Relaxed structures: ZrTiH4

One point defect at a time was put into ZrTiH4: Ti vacancy; O interstitial; C interstitial. The perfect cell has 24 atoms. Its lattice was held, and the atoms relaxed.

ZrTiH4 (C2/m), relaxed in r2SCAN (VASP):
{"group": "C2/m", "cell": {"a": 5.487, "b": 3.373, "c": 5.484, "beta": 104.33}, "sites": [["H", "4i", 0.1189, 0.5, 0.8583], ["H", "4i", 0.1302, 0, 0.3896], ["Ti", "2d", 0, 0.5, 0.5], ["Zr", "2a", 0, 0, 0]]}

A neutral Ti vacancy in ZrTiH4 (C2/m), 24-atom cell, relaxed in r2SCAN (VASP):
{"group": "C2/m", "cell": {"a": 10.969, "b": 6.747, "c": 6.73, "beta": 127.82}, "sites": [["H", "4i", 0.1195, 0.5, 0.3787], ["H", "4i", 0.1198, 0, 0.3775], ["H", "4i", 0.129, 0.5, 0.8731], ["H", "4i", 0.1365, 0, 0.8894], ["H", "8j", 0.1248, 0.2661, 0.6365], ["H", "8j", 0.1303, 0.2526, 0.1194], ["Ti", "2d", 0, 0.5, 0.5], ["Ti", "4e", 0.25, 0.25, 0], ["Zr", "2a", 0, 0, 0], ["Zr", "2b", 0, 0.5, 0], ["Zr", "4f", 0.25, 0.25, 0.5]]}

A neutral Ti vacancy in ZrTiH4 (C2/m), 24-atom cell, relaxed in PBEsol (VASP):
{"group": "C2/m", "cell": {"a": 10.837, "b": 6.712, "c": 6.704, "beta": 128.07}, "sites": [["H", "4i", 0.1161, 0, 0.8522], ["H", "4i", 0.1188, 0.5, 0.8585], ["H", "4i", 0.1298, 0.5, 0.3868], ["H", "4i", 0.1338, 0, 0.3866], ["H", "8j", 0.1216, 0.261, 0.6095], ["H", "8j", 0.131, 0.2526, 0.1432], ["Ti", "2d", 0, 0.5, 0.5], ["Ti", "4f", 0.25, 0.25, 0.5], ["Zr", "2a", 0, 0, 0], ["Zr", "2b", 0, 0.5, 0], ["Zr", "4e", 0.25, 0.25, 0]]}

A neutral O interstitial in ZrTiH4 (C2/m), 24-atom cell, relaxed in r2SCAN (VASP):
25
Lattice="5.4868 3.3734 0.0294 -5.4868 3.3734 -0.0294 -1.386 -3.3734 5.3064" pbc="T T T"
Zr -2.811 4.961 -0.007
Zr -0.062 6.671 0.047
Zr -0.052 3.287 0.05
Zr 2.729 4.958 0.06
H -0.889 1.605 0.764
H -3.628 3.292 0.793
H 1.862 3.274 0.804
H -0.932 4.983 0.81
H 0.137 -0.098 2.113
H -2.616 1.597 2.081
H 2.884 1.622 2.1
H 0.123 3.272 2.068
Ti -0.77 1.547 2.635
Ti -3.449 3.295 2.654
Ti 1.982 3.306 2.718
Ti -0.723 4.955 2.705
H -1.625 -0.124 3.242
H 1.228 1.592 3.232
H -4.301 1.738 3.209
H -1.637 3.322 3.237
H -5.041 0.265 3.902
H -0.624 -1.713 4.615
H -3.263 -0.079 4.593
H 2.156 -0.105 4.593
O -0.562 1.611 4.565

A neutral O interstitial in ZrTiH4 (C2/m), 24-atom cell, relaxed in PBEsol (VASP):
25
Lattice="5.4183 3.3561 0.0579 -5.4183 3.3561 -0.0579 -1.3409 -3.3561 5.2636" pbc="T T T"
Zr -0.054 3.276 0.05
Zr -2.78 4.937 -0.017
Zr 2.694 4.936 0.071
Zr -0.066 6.637 0.053
H -0.874 1.603 0.761
H -3.581 3.275 0.773
H 1.842 3.26 0.816
H -0.924 4.959 0.815
H 0.154 -0.108 2.111
H -2.569 1.592 2.056
H 2.861 1.612 2.111
H 0.139 3.262 2.062
Ti -0.728 1.546 2.619
Ti -3.389 3.277 2.618
Ti 1.983 3.291 2.702
Ti -0.698 4.926 2.689
H -1.583 -0.124 3.207
H 1.228 1.587 3.2
H -4.226 1.707 3.163
H -1.593 3.298 3.203
H -4.982 0.265 3.837
H -3.209 -0.072 4.526
O -0.532 1.607 4.527
H -0.596 -1.709 4.578
H 2.149 -0.108 4.562

A neutral C interstitial in ZrTiH4 (C2/m), 24-atom cell, relaxed in r2SCAN (VASP):
25
Lattice="5.4868 3.3734 0.0294 -5.4868 3.3734 -0.0294 -1.386 -3.3734 5.3064" pbc="T T T"
Zr 0 0 0.003
H -3.547 3.373 0.728
H -0.879 1.702 0.777
H -0.879 5.045 0.777
H 1.889 3.373 0.897
H 0.162 0 1.917
H -2.542 1.706 2.038
H 2.945 1.668 2.068
H 0.137 3.373 2.078
Ti -3.439 0 2.65
Ti -0.639 -1.591 2.716
Ti 2.015 0 2.701
Ti -0.639 1.591 2.716
H -1.703 0 3.193
H -4.24 1.547 3.175
H 1.246 1.827 3.204
H -1.544 3.373 3.205
C 0.34 0 3.929
H -0.61 -1.791 4.605
H -3.298 0 4.594
H 2.35 0 4.603
H -0.61 1.791 4.605
Zr 1.322 -1.632 5.278
Zr -1.372 0 5.304
Zr 1.322 1.632 5.278

A neutral C interstitial in ZrTiH4 (C2/m), 24-atom cell, relaxed in PBEsol (VASP):
25
Lattice="5.4183 3.3561 0.0579 -5.4183 3.3561 -0.0579 -1.3409 -3.3561 5.2636" pbc="T T T"
Zr 0.001 0 0.006
Zr -0.002 3.356 0.009
H -3.5 3.356 0.706
H -0.866 1.683 0.781
H -0.866 5.029 0.781
H 1.857 3.356 0.895
H 0.186 0 1.923
H -2.498 1.686 2.018
H 2.921 1.67 2.076
H 0.15 3.356 2.083
Ti -3.382 0 2.612
Ti -0.618 -1.584 2.695
Ti 2.018 0 2.682
Ti -0.618 1.584 2.695
H -4.168 1.56 3.121
H -1.654 0 3.171
H 1.25 1.796 3.179
H -1.499 3.356 3.176
C 0.356 0 3.902
H -3.243 0 4.526
H -0.582 -1.766 4.565
H 2.339 0 4.56
H -0.582 1.766 4.565
Zr 1.332 -1.622 5.248
Zr 1.332 1.622 5.248
